Relaxed structures: Cd3ZnTe4

In Cd3ZnTe4, a fraction x of the Cd atoms was replaced by Hg. Every composition used one cell of 8 atoms with 3 of these sites, and the atoms and the lattice relaxed.

Cd3ZnTe4 (Amm2), relaxed in rev-vdW-DF2 (VASP):
{"group": "Amm2", "cell": {"a": 4.558, "b": 9.134, "c": 12.927}, "sites": [["Cd", "2b", 0.5, 0, 0.4984], ["Cd", "4d", 0, 0.2472, 0.25], ["Te", "2a", 0, 0, 0.1153], ["Te", "2a", 0, 0, 0.6253], ["Te", "4e", 0.5, 0.2396, 0.8802], ["Zn", "2b", 0.5, 0, 0.0006]]}

Cd3ZnTe4 (Amm2), relaxed in BEEF-vdW (VASP):
{"group": "Amm2", "cell": {"a": 4.638, "b": 9.294, "c": 13.155}, "sites": [["Cd", "2b", 0.5, 0, 0.4985], ["Cd", "4d", 0, 0.2477, 0.25], ["Te", "2a", 0, 0, 0.1154], ["Te", "2a", 0, 0, 0.6252], ["Te", "4e", 0.5, 0.2396, 0.8802], ["Zn", "2b", 0.5, 0, 0.0005]]}

Cd3ZnTe4 (Amm2), relaxed in LDA (CP2K):
{"group": "Amm2", "cell": {"a": 4.479, "b": 8.975, "c": 12.703}, "sites": [["Cd", "2b", 0.5, 0, 0.4982], ["Cd", "4d", 0, 0.2469, 0.25], ["Te", "2a", 0, 0, 0.1148], ["Te", "2a", 0, 0, 0.6254], ["Te", "4e", 0.5, 0.2391, 0.8804], ["Zn", "2b", 0.5, 0, 0.0008]]}

Cd2HgZnTe4 (Pm), relaxed in r2SCAN (our DFT code) (doubtful):
{"group": "Pm", "cell": {"a": 7.902, "b": 4.555, "c": 7.91, "beta": 109.5}, "sites": [["Cd", "1a", 0.0031, 0, 0.5023], ["Cd", "1b", 0.4989, 0.5, 0.5011], ["Hg", "1a", 0.4957, 0, 0.9964], ["Te", "1a", 0.1136, 0, 0.8846], ["Te", "1a", 0.6259, 0, 0.3755], ["Te", "1b", 0.1203, 0.5, 0.3595], ["Te", "1b", 0.6416, 0.5, 0.8796], ["Zn", "1b", 0.001, 0.5, 0.0009]]}

Cd2HgZnTe4 (Pm), relaxed in PBEsol (our DFT code):
{"group": "Pm", "cell": {"a": 7.822, "b": 4.514, "c": 7.831, "beta": 109.46}, "sites": [["Cd", "1a", 0.0033, 0, 0.5025], ["Cd", "1b", 0.4985, 0.5, 0.5012], ["Hg", "1a", 0.4963, 0, 0.9969], ["Te", "1a", 0.114, 0, 0.8844], ["Te", "1a", 0.6258, 0, 0.3758], ["Te", "1b", 0.1199, 0.5, 0.3595], ["Te", "1b", 0.6411, 0.5, 0.8795], ["Zn", "1b", 0.0011, 0.5, 0.0002]]}

Cd2HgZnTe4 (Pm), relaxed in rev-vdW-DF2 (VASP):
{"group": "Pm", "cell": {"a": 7.92, "b": 4.567, "c": 7.922, "beta": 109.5}, "sites": [["Cd", "1a", 0.0029, 0, 0.5022], ["Cd", "1b", 0.4988, 0.5, 0.5014], ["Hg", "1a", 0.4954, 0, 0.9961], ["Te", "1a", 0.1132, 0, 0.8841], ["Te", "1a", 0.6258, 0, 0.3758], ["Te", "1b", 0.1204, 0.5, 0.36], ["Te", "1b", 0.6419, 0.5, 0.8796], ["Zn", "1b", 0.0016, 0.5, 0.0009]]}

Cd2HgZnTe4 (Pm), relaxed in BEEF-vdW (VASP):
{"group": "Pm", "cell": {"a": 8.069, "b": 4.65, "c": 8.072, "beta": 109.56}, "sites": [["Cd", "1a", 0.4982, 0, 0.9974], ["Cd", "1b", 0.4991, 0.5, 0.5013], ["Hg", "1a", 0.0034, 0, 0.5042], ["Te", "1a", 0.116, 0, 0.8871], ["Te", "1a", 0.6234, 0, 0.374], ["Te", "1b", 0.1209, 0.5, 0.3577], ["Te", "1b", 0.64, 0.5, 0.8796], ["Zn", "1b", 0.9991, 0.5, 0.9989]]}

Cd2HgZnTe4 (Pm), relaxed in HSE06 (our DFT code):
{"group": "Pm", "cell": {"a": 7.91, "b": 4.563, "c": 7.922, "beta": 109.51}, "sites": [["Cd", "1a", 0.0027, 0, 0.502], ["Cd", "1b", 0.4988, 0.5, 0.501], ["Hg", "1a", 0.497, 0, 0.9973], ["Te", "1a", 0.1153, 0, 0.884], ["Te", "1a", 0.6254, 0, 0.3753], ["Te", "1b", 0.1203, 0.5, 0.3604], ["Te", "1b", 0.6396, 0.5, 0.8795], ["Zn", "1b", 0.0009, 0.5, 0.0005]]}

Cd2HgZnTe4 (Pm), relaxed in LDA (CP2K):
{"group": "Pm", "cell": {"a": 7.774, "b": 4.485, "c": 7.785, "beta": 109.46}, "sites": [["Cd", "1a", 0.0036, 0, 0.5029], ["Cd", "1b", 0.4982, 0.5, 0.5016], ["Hg", "1a", 0.4962, 0, 0.9968], ["Te", "1a", 0.1138, 0, 0.8847], ["Te", "1a", 0.6258, 0, 0.3758], ["Te", "1b", 0.1195, 0.5, 0.3587], ["Te", "1b", 0.6417, 0.5, 0.8798], ["Zn", "1b", 0.0013, 0.5, 0.9997]]}

CdHg2ZnTe4 (Amm2), relaxed in rev-vdW-DF2 (VASP):
{"group": "Amm2", "cell": {"a": 4.569, "b": 9.169, "c": 12.951}, "sites": [["Cd", "2b", 0.5, 0, 0.4985], ["Hg", "4d", 0, 0.2463, 0.2498], ["Te", "2a", 0, 0, 0.1144], ["Te", "2a", 0, 0, 0.6247], ["Te", "4e", 0.5, 0.2397, 0.8813], ["Zn", "2b", 0.5, 0, 0.0003]]}

CdHg2ZnTe4 (Amm2), relaxed in BEEF-vdW (VASP):
{"group": "Amm2", "cell": {"a": 4.656, "b": 9.342, "c": 13.222}, "sites": [["Cd", "2b", 0.5, 0, 0.4985], ["Hg", "4d", 0, 0.247, 0.2498], ["Te", "2a", 0, 0, 0.1141], ["Te", "2a", 0, 0, 0.6241], ["Te", "4e", 0.5, 0.2396, 0.8818], ["Zn", "2b", 0.5, 0, 0.0002]]}

Hg3ZnTe4 (Amm2), relaxed in rev-vdW-DF2 (VASP):
{"group": "Amm2", "cell": {"a": 4.576, "b": 9.171, "c": 12.981}, "sites": [["Hg", "2b", 0.5, 0, 0.4978], ["Hg", "4d", 0, 0.2464, 0.2498], ["Te", "2a", 0, 0, 0.1147], ["Te", "2a", 0, 0, 0.6254], ["Te", "4e", 0.5, 0.2388, 0.8808], ["Zn", "2b", 0.5, 0, 0.001]]}
